Computed properties of Ca2TiGeAs4 (I-4)

This crystal was modelled from CaGeN2 (I-42d) by replacing 50% of the Ge by Ti in an ordered pattern, then replacing N by As.

PBEsol: plane-wave DFT (Quantum ESPRESSO), gave the structure
PET-OMAD-S: machine-learned potential, relaxed for itself

Computing times, on virtual CPUs of a shared server
Method | k-points | One run
PBEsol (Quantum ESPRESSO) | 9×9×9 | 3.1 min on 8 CPUs
PET-OMAD-S | n/a | 1 s on 1 CPU
One run is the wall time to compute the 8-atom cell from scratch, at fixed geometry with those k-points, plus any analysis of its bands, orbitals and charges, which differs between methods.

The cell's proportions changed by 28% as it relaxed. A machine-learned potential finds that this structure, once disturbed, distorts and gains at least 67 meV per atom. The density of states is a broadened average over interpolated bands, and can be 20% or more from the value at the Fermi level itself. The orbitals' densities at the program's own Fermi level add up to more than the PBEsol density of states. Two such values in three are over 10% too low, and some by half.

The crystal is tetragonal (I-4). Its primitive cell in extended XYZ format, in Å:
8
Lattice="3.5379 -3.5379 3.8971 -3.5379 3.5379 3.8971 -3.5379 -3.5379 -3.8971" pbc="T T T"
As -1.672 -1.346 -1.163
As -1.346 -5.404 1.163
As -1.866 -2.192 2.734
As -2.192 1.866 5.06
Ca 0 0 3.897
Ca -3.538 0 1.949
Ti 0 -3.538 1.949
Ge 0 0 0

At 0 K, PET-OMAD-S finds it unstable against strain.

Property | Method and value
Formation energy (eV/atom) | PBEsol gives −0.563, PET-OMAD-S gives −0.572
Volume per atom (Å³) | PBEsol gives 24.39, PET-OMAD-S gives 24.62
Density of states at E_F (states/eV per atom) | PBEsol gives 0.11

It has no band gap in PBEsol, and the states at the Fermi level are mainly As p and Ti d.